Relaxed structures: Sr2ZrTiO6

One point defect at a time was put into Sr2ZrTiO6: O vacancy (site 1 of 2); O vacancy (site 2 of 2); Sr vacancy. The perfect cell has 40 atoms. Its lattice was held, and the atoms relaxed.

A neutral O vacancy (site 2 of 2) in Sr2ZrTiO6 (I4/m), 40-atom cell, spin-polarized, relaxed in PBEsol:
{"group": "I4", "cell": {"a": 7.934, "c": 16.154}, "sites": [["O", "2a", 0, 0, 0.1236], ["O", "2a", 0, 0, 0.6205], ["O", "2a", 0, 0, 0.8782], ["O", "4b", 0, 0.5, 0.1282], ["O", "4b", 0, 0.5, 0.3716], ["O", "8c", 0.0432, 0.7574, 0.0012], ["O", "8c", 0.0438, 0.2568, 0.7486], ["O", "8c", 0.044, 0.7603, 0.4947], ["O", "8c", 0.0445, 0.2548, 0.2544], ["Sr", "8c", 0.2439, 0.7559, 0.875], ["Sr", "8c", 0.2473, 0.251, 0.1253], ["Ti", "2a", 0, 0, 0.5053], ["Ti", "2a", 0, 0, 0.9997], ["Ti", "4b", 0, 0.5, 0.251], ["Zr", "2a", 0, 0, 0.2467], ["Zr", "2a", 0, 0, 0.7503], ["Zr", "4b", 0, 0.5, 0.4994]]}

A neutral Sr vacancy in Sr2ZrTiO6 (I4/m), 40-atom cell, spin-polarized, relaxed in PBEsol:
{"group": "I-4", "cell": {"a": 7.934, "c": 16.154}, "sites": [["O", "8g", 0.004, 0.2109, 0.1273], ["O", "8g", 0.0044, 0.7177, 0.8724], ["O", "8g", 0.0107, 0.704, 0.3762], ["O", "8g", 0.0116, 0.2273, 0.6341], ["O", "8g", 0.2369, 0.7614, 0.9953], ["O", "8g", 0.2385, 0.2529, 0.2475], ["Sr", "2a", 0, 0, 0], ["Sr", "2c", 0, 0.5, 0.25], ["Sr", "2d", 0, 0.5, 0.75], ["Sr", "4e", 0, 0, 0.246], ["Sr", "4f", 0, 0.5, 0.5021], ["Ti", "8g", 0.2484, 0.7491, 0.3755], ["Zr", "8g", 0.2431, 0.2452, 0.3773]]}
